Relaxed structures: HfZrMo2O10

In HfZrMo2O10, every Zr atom was replaced by Ti or Sn. Each began in the structure of HfZrMo2O10, and the atoms and the lattice relaxed within its symmetry.

HfZrMo2O10 (P-1), relaxed in PBEsol:
{"group": "P-1", "cell": {"a": 5.872, "b": 5.918, "c": 7.783, "alpha": 108.52, "beta": 108.21, "gamma": 93.72}, "sites": [["Hf", "1b", 0, 0, 0.5], ["Mo", "2i", 0.3656, 0.6363, 0.2509], ["O", "2i", 0.0475, 0.9545, 0.7506], ["O", "2i", 0.2301, 0.75, 0.4267], ["O", "2i", 0.2535, 0.7669, 0.0738], ["O", "2i", 0.2804, 0.3184, 0.1437], ["O", "2i", 0.3141, 0.2769, 0.6398], ["Zr", "1a", 0, 0, 0]]}

HfZrMo2O10 (P-1), relaxed in HSE06:
{"group": "P-1", "cell": {"a": 5.906, "b": 5.95, "c": 7.769, "alpha": 107.86, "beta": 107.57, "gamma": 95.2}, "sites": [["Hf", "1b", 0, 0, 0.5], ["Mo", "2i", 0.359, 0.6425, 0.2509], ["O", "2i", 0.0461, 0.9559, 0.751], ["O", "2i", 0.2188, 0.7449, 0.4214], ["O", "2i", 0.2579, 0.7776, 0.0789], ["O", "2i", 0.2729, 0.329, 0.1394], ["O", "2i", 0.3254, 0.2693, 0.6355], ["Zr", "1a", 0, 0, 0]]}

HfTiMo2O10 (P-1), relaxed in PBEsol:
{"group": "P-1", "cell": {"a": 5.678, "b": 5.85, "c": 7.525, "alpha": 108.93, "beta": 107.71, "gamma": 93.57}, "sites": [["Hf", "1b", 0, 0, 0.5], ["Mo", "2i", 0.3799, 0.6455, 0.7555], ["O", "2i", 0.0453, 0.9605, 0.2389], ["O", "2i", 0.2507, 0.7766, 0.9419], ["O", "2i", 0.2715, 0.782, 0.5743], ["O", "2i", 0.2726, 0.3237, 0.6438], ["O", "2i", 0.2903, 0.2875, 0.1402], ["Ti", "1a", 0, 0, 0]]}

HfTiMo2O10 (P-1), relaxed in r2SCAN+D3(BJ):
{"group": "P-1", "cell": {"a": 5.502, "b": 5.67, "c": 7.519, "alpha": 68.81, "beta": 70.11, "gamma": 87.7}, "sites": [["Hf", "1b", 0, 0, 0.5], ["Mo", "2i", 0.4102, 0.6181, 0.2413], ["O", "2i", 0.0571, 0.9642, 0.757], ["O", "2i", 0.2508, 0.3206, 0.8526], ["O", "2i", 0.2679, 0.7334, 0.44], ["O", "2i", 0.2947, 0.7855, 0.0435], ["O", "2i", 0.307, 0.2915, 0.3334], ["Ti", "1a", 0, 0, 0]]}

HfTiMo2O10 (P-1), relaxed in HSE06:
{"group": "P-1", "cell": {"a": 5.73, "b": 5.892, "c": 7.5, "alpha": 107.77, "beta": 106.69, "gamma": 95.85}, "sites": [["Hf", "1b", 0, 0, 0.5], ["Mo", "2i", 0.3668, 0.6513, 0.7544], ["O", "2i", 0.0435, 0.9609, 0.2377], ["O", "2i", 0.2256, 0.7616, 0.9313], ["O", "2i", 0.2655, 0.3335, 0.6363], ["O", "2i", 0.2725, 0.7942, 0.5793], ["O", "2i", 0.3102, 0.2721, 0.1318], ["Ti", "1a", 0, 0, 0]]}

HfSnMo2O10 (P-1), relaxed in PBEsol:
{"group": "P-1", "cell": {"a": 5.859, "b": 5.865, "c": 7.635, "alpha": 108.45, "beta": 108.21, "gamma": 93.68}, "sites": [["Hf", "1b", 0, 0, 0.5], ["Mo", "2i", 0.3754, 0.6424, 0.751], ["O", "2i", 0.0436, 0.9511, 0.2456], ["O", "2i", 0.2585, 0.7661, 0.9405], ["O", "2i", 0.2656, 0.3242, 0.6354], ["O", "2i", 0.2668, 0.7866, 0.5778], ["O", "2i", 0.3026, 0.2988, 0.1518], ["Sn", "1a", 0, 0, 0]]}

HfSnMo2O10 (P-1), relaxed in r2SCAN+D3(BJ):
{"group": "P-1", "cell": {"a": 5.636, "b": 5.68, "c": 7.629, "alpha": 69.44, "beta": 69.53, "gamma": 87.42}, "sites": [["Hf", "1b", 0, 0, 0.5], ["Mo", "2i", 0.4039, 0.6062, 0.2475], ["O", "2i", 0.0522, 0.9507, 0.7527], ["O", "2i", 0.2533, 0.7258, 0.4403], ["O", "2i", 0.2645, 0.3272, 0.8394], ["O", "2i", 0.2962, 0.7634, 0.0488], ["O", "2i", 0.3117, 0.2801, 0.342], ["Sn", "1a", 0, 0, 0]]}

HfSnMo2O10 (P-1), relaxed in HSE06:
{"group": "P-1", "cell": {"a": 5.901, "b": 5.906, "c": 7.613, "alpha": 107.3, "beta": 107.32, "gamma": 95.8}, "sites": [["Hf", "1b", 0, 0, 0.5], ["Mo", "2i", 0.3627, 0.6476, 0.7508], ["O", "2i", 0.0438, 0.9537, 0.2455], ["O", "2i", 0.2317, 0.7517, 0.9294], ["O", "2i", 0.2601, 0.3333, 0.6306], ["O", "2i", 0.2672, 0.7964, 0.5825], ["O", "2i", 0.3213, 0.2812, 0.1405], ["Sn", "1a", 0, 0, 0]]}

HfTiMo2O10 (P-1), held on the lattice of HfZrMo2O10, relaxed in r2SCAN:
{"group": "P-1", "cell": {"a": 5.771, "b": 5.815, "c": 7.793, "alpha": 69.68, "beta": 70.04, "gamma": 89.44}, "sites": [["Hf", "1b", 0, 0, 0.5], ["Mo", "2i", 0.3705, 0.615, 0.7603], ["O", "2i", 0.0321, 0.9561, 0.2403], ["O", "2i", 0.2331, 0.7421, 0.9409], ["O", "2i", 0.2482, 0.7463, 0.5721], ["O", "2i", 0.2873, 0.2919, 0.8602], ["O", "2i", 0.3036, 0.2894, 0.342], ["Ti", "1a", 0, 0, 0]]}

HfTiMo2O10 (P-1), held on the lattice of HfZrMo2O10, relaxed in PBEsol:
{"group": "P-1", "cell": {"a": 5.863, "b": 5.908, "c": 7.785, "alpha": 108.75, "beta": 108.44, "gamma": 93.23}, "sites": [["Hf", "1b", 0, 0, 0.5], ["Mo", "2i", 0.355, 0.6327, 0.2405], ["O", "2i", 0.0316, 0.9593, 0.7605], ["O", "2i", 0.2205, 0.7446, 0.419], ["O", "2i", 0.2387, 0.7719, 0.0696], ["O", "2i", 0.265, 0.3137, 0.1318], ["O", "2i", 0.3222, 0.27, 0.6483], ["Ti", "1a", 0, 0, 0]]}

HfTiMo2O10 (P-1), held on the lattice of HfZrMo2O10, relaxed in r2SCAN+D3(BJ):
{"group": "P-1", "cell": {"a": 5.66, "b": 5.693, "c": 7.778, "alpha": 68.85, "beta": 69.34, "gamma": 86.65}, "sites": [["Hf", "1b", 0, 0, 0.5], ["Mo", "2i", 0.3848, 0.5993, 0.7608], ["O", "2i", 0.0334, 0.9527, 0.2412], ["O", "2i", 0.2332, 0.7231, 0.9463], ["O", "2i", 0.2675, 0.743, 0.5664], ["O", "2i", 0.2863, 0.3055, 0.3372], ["O", "2i", 0.3043, 0.2713, 0.8573], ["Ti", "1a", 0, 0, 0]]}

HfTiMo2O10 (P-1), held on the lattice of HfZrMo2O10, relaxed in HSE06:
{"group": "P-1", "cell": {"a": 5.906, "b": 5.95, "c": 7.769, "alpha": 107.84, "beta": 107.55, "gamma": 95.23}, "sites": [["Hf", "1b", 0, 0, 0.5], ["Mo", "2i", 0.3474, 0.6416, 0.241], ["O", "2i", 0.0315, 0.9612, 0.7628], ["O", "2i", 0.2077, 0.7415, 0.414], ["O", "2i", 0.2435, 0.7833, 0.0741], ["O", "2i", 0.2577, 0.3277, 0.1294], ["O", "2i", 0.3343, 0.2605, 0.6436], ["Ti", "1a", 0, 0, 0]]}
